Relaxed structures: MnTi2SnO6

Biaxial strain was applied to MnTi2SnO6 in the (0001) plane. Positive strain is tensile. The atoms and the rest of the lattice relaxed, so that the only stress is the imposed one.

MnTi2SnO6 (R3), spin-polarized, relaxed in PBEsol (VASP):
{"group": "R3", "cell": {"a": 5.237, "c": 14.65}, "sites": [["Mn", "3a", 0, 0, 0.6394], ["O", "9b", 0.0148, 0.582, 0.4217], ["O", "9b", 0.0265, 0.3432, 0.908], ["Sn", "3a", 0, 0, 0.3688], ["Ti", "3a", 0, 0, 0.1512], ["Ti", "3a", 0, 0, 0.8516]]}

MnTi2SnO6 (R3), +0.5% biaxial strain in the (0001) plane, spin-polarized, relaxed in PBEsol (VASP):
{"group": "R3", "cell": {"a": 5.263, "c": 14.563}, "sites": [["Mn", "3a", 0, 0, 0.639], ["O", "9b", 0.0149, 0.5817, 0.4215], ["O", "9b", 0.0273, 0.3433, 0.9082], ["Sn", "3a", 0, 0, 0.3692], ["Ti", "3a", 0, 0, 0.1506], ["Ti", "3a", 0, 0, 0.8519]]}

MnTi2SnO6 (R3), +1% biaxial strain in the (0001) plane, spin-polarized, relaxed in PBEsol (VASP):
{"group": "R3", "cell": {"a": 5.289, "c": 14.48}, "sites": [["Mn", "3a", 0, 0, 0.3614], ["O", "9b", 0.0099, 0.3614, 0.4248], ["O", "9b", 0.1002, 0.7519, 0.912], ["Sn", "3a", 0, 0, 0.6305], ["Ti", "3a", 0, 0, 0.1478], ["Ti", "3a", 0, 0, 0.8499]]}

MnTi2SnO6 (R3), +1.5% biaxial strain in the (0001) plane, spin-polarized, relaxed in PBEsol (VASP):
{"group": "R3", "cell": {"a": 5.315, "c": 14.399}, "sites": [["Mn", "3a", 0, 0, 0.6382], ["O", "9b", 0.015, 0.5814, 0.4212], ["O", "9b", 0.0288, 0.3432, 0.9088], ["Sn", "3a", 0, 0, 0.3697], ["Ti", "3a", 0, 0, 0.1495], ["Ti", "3a", 0, 0, 0.8525]]}

MnTi2SnO6 (R3), +1.5% biaxial strain in the (0001) plane, other dimensions held, spin-polarized, relaxed in PBEsol (VASP):
{"group": "R3", "cell": {"a": 5.315, "c": 14.65}, "sites": [["Mn", "3a", 0, 0, 0.6386], ["O", "9b", 0.0144, 0.5828, 0.4224], ["O", "9b", 0.0274, 0.3418, 0.9081], ["Sn", "3a", 0, 0, 0.368], ["Ti", "3a", 0, 0, 0.1498], ["Ti", "3a", 0, 0, 0.8522]]}
